Relaxed structures: Ca3WO6

Shear strain was applied to Ca3WO6 between [100] and [010]. The strain is the decrease of the right angle between them, in hundredths of a radian. Only the atoms relaxed in the strained cells.

Ca3WO6 (P21/c), relaxed in r2SCAN:
{"group": "P2_1/c", "cell": {"a": 5.527, "b": 5.814, "c": 9.692, "beta": 124.47}, "sites": [["Ca", "2a", 0, 0, 0], ["Ca", "4e", 0.2265, 0.5585, 0.2431], ["O", "4e", 0.1659, 0.6755, 0.9496], ["O", "4e", 0.2608, 0.2251, 0.9279], ["O", "4e", 0.3912, 0.5546, 0.7754], ["W", "2d", 0.5, 0, 0.5]]}

Ca3WO6 (P21/c), +0.75% shear strain between [100] and [010], relaxed in r2SCAN:
{"group": "P-1", "cell": {"a": 5.527, "b": 5.814, "c": 7.991, "alpha": 90.0, "beta": 89.7, "gamma": 89.57}, "sites": [["Ca", "1a", 0, 0, 0], ["Ca", "1h", 0.5, 0.5, 0.5], ["Ca", "2i", 0.0175, 0.4414, 0.7569], ["Ca", "2i", 0.4844, 0.9415, 0.743], ["O", "2i", 0.1159, 0.9446, 0.2754], ["O", "2i", 0.1678, 0.7251, 0.5727], ["O", "2i", 0.2154, 0.6753, 0.9493], ["O", "2i", 0.2831, 0.1755, 0.5499], ["O", "2i", 0.3338, 0.225, 0.9285], ["O", "2i", 0.3843, 0.4462, 0.2247], ["W", "1b", 0, 0, 0.5], ["W", "1e", 0.5, 0.5, 0]]}

Ca3WO6 (P21/c), +0.75% shear strain between [100] and [010], relaxed in PBEsol:
{"group": "P-1", "cell": {"a": 5.499, "b": 5.793, "c": 7.959, "alpha": 90.0, "beta": 89.71, "gamma": 89.57}, "sites": [["Ca", "1a", 0, 0, 0], ["Ca", "1h", 0.5, 0.5, 0.5], ["Ca", "2i", 0.0179, 0.4413, 0.7576], ["Ca", "2i", 0.484, 0.9415, 0.7422], ["O", "2i", 0.1173, 0.9431, 0.2747], ["O", "2i", 0.1686, 0.7245, 0.5743], ["O", "2i", 0.2139, 0.6758, 0.949], ["O", "2i", 0.2845, 0.1761, 0.5502], ["O", "2i", 0.3331, 0.2244, 0.9269], ["O", "2i", 0.3829, 0.4448, 0.2254], ["W", "1b", 0, 0, 0.5], ["W", "1e", 0.5, 0.5, 0]]}

Ca3WO6 (P21/c), +1.5% shear strain between [100] and [010], relaxed in r2SCAN:
{"group": "P-1", "cell": {"a": 5.527, "b": 5.814, "c": 7.991, "alpha": 90.0, "beta": 89.7, "gamma": 89.14}, "sites": [["Ca", "1a", 0, 0, 0], ["Ca", "1h", 0.5, 0.5, 0.5], ["Ca", "2i", 0.0184, 0.4413, 0.7568], ["Ca", "2i", 0.4854, 0.9416, 0.743], ["O", "2i", 0.116, 0.9437, 0.2754], ["O", "2i", 0.1686, 0.7252, 0.5734], ["O", "2i", 0.2145, 0.6751, 0.9489], ["O", "2i", 0.2823, 0.1756, 0.5495], ["O", "2i", 0.3347, 0.2249, 0.929], ["O", "2i", 0.3844, 0.4469, 0.2247], ["W", "1b", 0, 0, 0.5], ["W", "1e", 0.5, 0.5, 0]]}

Ca3WO6 (P21/c), +1.5% shear strain between [100] and [010], relaxed in PBEsol:
{"group": "P-1", "cell": {"a": 5.5, "b": 5.793, "c": 7.959, "alpha": 90.0, "beta": 89.71, "gamma": 89.14}, "sites": [["Ca", "1a", 0, 0, 0], ["Ca", "1h", 0.5, 0.5, 0.5], ["Ca", "2i", 0.0188, 0.4412, 0.7576], ["Ca", "2i", 0.485, 0.9416, 0.7422], ["O", "2i", 0.1175, 0.9423, 0.2747], ["O", "2i", 0.1694, 0.7246, 0.575], ["O", "2i", 0.213, 0.6756, 0.9486], ["O", "2i", 0.2837, 0.1762, 0.5498], ["O", "2i", 0.3341, 0.2242, 0.9276], ["O", "2i", 0.383, 0.4456, 0.2254], ["W", "1b", 0, 0, 0.5], ["W", "1e", 0.5, 0.5, 0]]}

Ca3WO6 (P21/c), +2.25% shear strain between [100] and [010], relaxed in r2SCAN:
{"group": "P-1", "cell": {"a": 5.527, "b": 5.814, "c": 7.991, "alpha": 89.99, "beta": 89.7, "gamma": 88.71}, "sites": [["Ca", "1a", 0, 0, 0], ["Ca", "1h", 0.5, 0.5, 0.5], ["Ca", "2i", 0.0193, 0.4412, 0.7568], ["Ca", "2i", 0.4864, 0.9417, 0.7429], ["O", "2i", 0.1161, 0.9428, 0.2755], ["O", "2i", 0.1693, 0.7252, 0.574], ["O", "2i", 0.2137, 0.6749, 0.9485], ["O", "2i", 0.2816, 0.1756, 0.5491], ["O", "2i", 0.3357, 0.2249, 0.9296], ["O", "2i", 0.3845, 0.4476, 0.2247], ["W", "1b", 0, 0, 0.5], ["W", "1e", 0.5, 0.5, 0]]}

Ca3WO6 (P21/c), +2.25% shear strain between [100] and [010], relaxed in PBEsol:
{"group": "P-1", "cell": {"a": 5.5, "b": 5.793, "c": 7.959, "alpha": 89.99, "beta": 89.71, "gamma": 88.71}, "sites": [["Ca", "1a", 0, 0, 0], ["Ca", "1h", 0.5, 0.5, 0.5], ["Ca", "2i", 0.0197, 0.441, 0.7576], ["Ca", "2i", 0.4861, 0.9417, 0.7421], ["O", "2i", 0.1176, 0.9414, 0.2748], ["O", "2i", 0.1701, 0.7247, 0.5757], ["O", "2i", 0.2121, 0.6754, 0.9482], ["O", "2i", 0.2829, 0.1763, 0.5493], ["O", "2i", 0.335, 0.2241, 0.9281], ["O", "2i", 0.3831, 0.4463, 0.2254], ["W", "1b", 0, 0, 0.5], ["W", "1e", 0.5, 0.5, 0]]}
